Relaxed structures: BiTeI

In a sheet of BiTeI, every Bi atom was replaced by Sc or Y. Each began in the structure of BiTeI, and the atoms and the in-plane lattice relaxed within its symmetry.

A sheet of BiTeI, relaxed in PBEsol (GPAW):
3
Lattice="4.3262 0 0 -2.1631 3.7466 0 0 0 16.8301" pbc="T T F"
I 2.163 1.249 6.542
Bi 0 0 8.594
Te 0 2.498 10.303

A sheet of BiTeI, relaxed in PW91 (VASP):
3
Lattice="4.4261 0 0 -2.2131 3.8332 0 0 0 16.8301" pbc="T T F"
I 2.213 1.278 6.533
Bi 0 0 8.598
Te 0 2.555 10.309

A sheet of BiTeI, relaxed in r2SCAN (VASP):
3
Lattice="4.3961 0 0 -2.198 3.8071 0 0 0 16.8301" pbc="T T F"
I 2.198 1.269 6.536
Bi 0 0 8.603
Te 0 2.538 10.3

A sheet of ScTeI, relaxed in PBEsol (GPAW):
3
Lattice="4.0543 0 0 -2.0272 3.5112 0 0 0 16.479" pbc="T T F"
I 2.027 1.17 6.524
Sc 0 0 8.403
Te 0 2.341 9.951

A sheet of ScTeI, relaxed in PW91 (SIESTA):
3
Lattice="4.1482 0 0 -2.0741 3.5924 0 0 0 16.479" pbc="T T F"
I 2.074 1.197 6.499
Sc 0 0 8.416
Te 0 2.395 9.963

A sheet of YTeI, relaxed in PBEsol (GPAW):
3
Lattice="4.288 0 0 -2.144 3.7135 0 0 0 16.667" pbc="T T F"
I 2.144 1.238 6.547
Y 0 0 8.516
Te 0 2.476 10.106

A sheet of YTeI, relaxed in PW91 (VASP):
3
Lattice="4.3822 0 0 -2.1911 3.7951 0 0 0 16.667" pbc="T T F"
I 2.191 1.265 6.539
Y 0 0 8.525
Te 0 2.53 10.104

A sheet of YTeI, relaxed in r2SCAN (VASP):
3
Lattice="4.3884 0 0 -2.1942 3.8004 0 0 0 16.667" pbc="T T F"
I 2.194 1.267 6.549
Y 0 0 8.529
Te 0 2.534 10.091

A sheet of YTeI, held on the lattice of BiTeI, relaxed in PBEsol (GPAW):
3
Lattice="4.3261 0 0 -2.163 3.7465 0 0 0 16.8301" pbc="T T F"
I 2.163 1.249 6.655
Y 0 0 8.609
Te 0 2.498 10.176

A sheet of YTeI, held on the lattice of BiTeI, relaxed in PW91 (SIESTA):
3
Lattice="4.4408 0 0 -2.2204 3.8458 0 0 0 16.8301" pbc="T T F"
I 2.22 1.282 6.649
Y 0 0 8.622
Te 0 2.564 10.169
